Relaxed structures: MgGeSb2

In MgGeSb2, a fraction x of the Ge atoms was replaced by Si. Every composition used one cell of 8 atoms with 2 of these sites, and the atoms and the lattice relaxed.

MgGeSb2 (I-42d), relaxed in AM05 (VASP):
{"group": "I-42d", "cell": {"a": 6.438, "c": 12.161}, "sites": [["Ge", "4b", 0, 0, 0.5], ["Mg", "4a", 0, 0, 0], ["Sb", "8d", 0.2284, 0.75, 0.625]]}

MgGeSb2 (I-42d), relaxed in r2SCAN+rVV10 (our DFT code):
{"group": "I-42d", "cell": {"a": 6.409, "c": 12.093}, "sites": [["Ge", "4b", 0, 0, 0.5], ["Mg", "4a", 0, 0, 0], ["Sb", "8d", 0.2283, 0.75, 0.625]]}

MgGeSb2 (I-42d), relaxed in TM (VASP):
{"group": "I-42d", "cell": {"a": 6.411, "c": 11.963}, "sites": [["Ge", "4b", 0, 0, 0.5], ["Mg", "4a", 0, 0, 0], ["Sb", "8d", 0.2275, 0.75, 0.625]]}

MgGeSb2 (I-42d), relaxed in LDA (SIESTA):
{"group": "I-42d", "cell": {"a": 6.383, "c": 12.078}, "sites": [["Ge", "4b", 0, 0, 0.5], ["Mg", "4a", 0, 0, 0], ["Sb", "8d", 0.2302, 0.75, 0.625]]}

Mg2SiGeSb4 (I-4), relaxed in AM05 (VASP):
{"group": "I-4", "cell": {"a": 6.417, "c": 11.984}, "sites": [["Ge", "2b", 0, 0, 0.5], ["Mg", "2a", 0, 0, 0], ["Mg", "2c", 0, 0.5, 0.25], ["Sb", "8g", 0.2238, 0.745, 0.6275], ["Si", "2d", 0, 0.5, 0.75]]}

Mg2SiGeSb4 (I-4), relaxed in r2SCAN+rVV10 (our DFT code):
{"group": "I-4", "cell": {"a": 6.391, "c": 11.934}, "sites": [["Ge", "2b", 0, 0, 0.5], ["Mg", "2a", 0, 0, 0], ["Mg", "2c", 0, 0.5, 0.25], ["Sb", "8g", 0.224, 0.7454, 0.6273], ["Si", "2d", 0, 0.5, 0.75]]}

Mg2SiGeSb4 (I-4), relaxed in TM (VASP):
{"group": "I-4", "cell": {"a": 6.394, "c": 11.826}, "sites": [["Ge", "2b", 0, 0, 0.5], ["Mg", "2a", 0, 0, 0], ["Mg", "2c", 0, 0.5, 0.25], ["Sb", "8g", 0.2233, 0.7455, 0.6272], ["Si", "2d", 0, 0.5, 0.75]]}

Mg2SiGeSb4 (I-4), relaxed in LDA (SIESTA):
{"group": "I-4", "cell": {"a": 6.368, "c": 11.889}, "sites": [["Ge", "2b", 0, 0, 0.5], ["Mg", "2a", 0, 0, 0], ["Mg", "2c", 0, 0.5, 0.25], ["Sb", "8g", 0.2254, 0.745, 0.6276], ["Si", "2d", 0, 0.5, 0.75]]}

MgSiSb2 (I-42d), relaxed in HSE06 (our DFT code):
{"group": "I-42d", "cell": {"a": 6.379, "c": 11.819}, "sites": [["Mg", "4a", 0, 0, 0], ["Sb", "8d", 0.2186, 0.75, 0.625], ["Si", "4b", 0, 0, 0.5]]}

MgSiSb2 (I-42d), relaxed in AM05 (VASP):
{"group": "I-42d", "cell": {"a": 6.397, "c": 11.804}, "sites": [["Mg", "4a", 0, 0, 0], ["Sb", "8d", 0.2192, 0.75, 0.625], ["Si", "4b", 0, 0, 0.5]]}

MgSiSb2 (I-42d), relaxed in r2SCAN+rVV10 (our DFT code):
{"group": "I-42d", "cell": {"a": 6.373, "c": 11.773}, "sites": [["Mg", "4a", 0, 0, 0], ["Sb", "8d", 0.2197, 0.75, 0.625], ["Si", "4b", 0, 0, 0.5]]}

MgSiSb2 (I-42d), relaxed in LDA (SIESTA):
{"group": "I-42d", "cell": {"a": 6.354, "c": 11.689}, "sites": [["Mg", "4a", 0, 0, 0], ["Sb", "8d", 0.2206, 0.75, 0.625], ["Si", "4b", 0, 0, 0.5]]}
